Cubic WMoCoAl from first principles

This crystal was derived from TaMoNiAl (I-4m2; itself made from TaAl3 by substitution) by replacing Ta by W, then replacing Ni by Co.

How was it computed?
We optimised the atoms and lattice with plane-wave r2SCAN in our DFT code, keeping the symmetry. For comparison we relaxed it with the hybrid HSE06 (our DFT code) and PBEsol (our DFT code).

Computing times, on virtual CPUs of a shared Intel Xeon server
Method | k-points | One run
r2SCAN (our DFT code) | 12×12×12 | 81 s on 1 CPU
PBEsol (our DFT code) | 12×12×12 | 52 s on 1 CPU
r2SCAN (our DFT code, second run) | 12×12×12 | 76 s on 1 CPU
HSE06 (our DFT code) | 10×10×10 | 2.2 min on 6 CPUs
RPA@r2SCAN (VASP) | n/a | not given
One run is the wall time to compute the 4-atom cell from scratch, at fixed geometry with those k-points, plus any analysis of its bands, orbitals and charges, which differs between methods. The RPA's time for a cell covers about twenty starts of its program, on the primitive cell and several k-meshes, which count as one run.

The properties listed below are for a state with no moment on Co. HSE06 tends to make a metal's bands too wide and its moments too large, so a GGA is often nearer to measurement. The density of states is a broadened average over interpolated bands, and can be 20% or more from the value at the Fermi level itself.

Where are the atoms?
data_WMoCoAl
_symmetry_space_group_name_H-M 'F-43m'
_symmetry_Int_Tables_number 216
_cell_length_a 6.063
_cell_length_b 6.063
_cell_length_c 6.063
_cell_angle_alpha 90
_cell_angle_beta 90
_cell_angle_gamma 90
loop_
_atom_site_label
_atom_site_fract_x
_atom_site_fract_y
_atom_site_fract_z
Al1 0 0 0.5
Co1 0.25 0.25 0.75
Mo1 0.25 0.25 0.25
W1 0 0 0

What does the calculation predict?
Property | r2SCAN | HSE06 | PBEsol
Formation energy (eV/atom) | −0.025 | 0.052 | −0.054
Volume per atom (Å³) | 13.93 | 13.82 | 13.76
Bulk modulus (GPa) | n/a | 244 | 238
Density of states at E_F (states/eV per atom) | 0.17 | 0.04 | 0.34
Shear modulus (GPa) | n/a | 124 | 97
Debye temperature from elasticity (K) | n/a | 464 | 412

It has no band gap in r2SCAN, and the states at the Fermi level are mainly Co d and Mo d. It has none in HSE06 either.

What is known of its stability?
At 0 K, r2SCAN finds no imaginary vibration at the zone centre. The RPA's numerical error is about 5 meV per atom in a crystal with a clear gap and 15 in one without, or at times three times that, so it doesn't resolve smaller differences. Its formation energies count from magnetic elements whose own energies can be 0.1 to 0.2 eV per atom off. In RPA@r2SCAN (VASP), at the r2SCAN geometry, this crystal's formation energy from the elements is −0.025 eV/atom.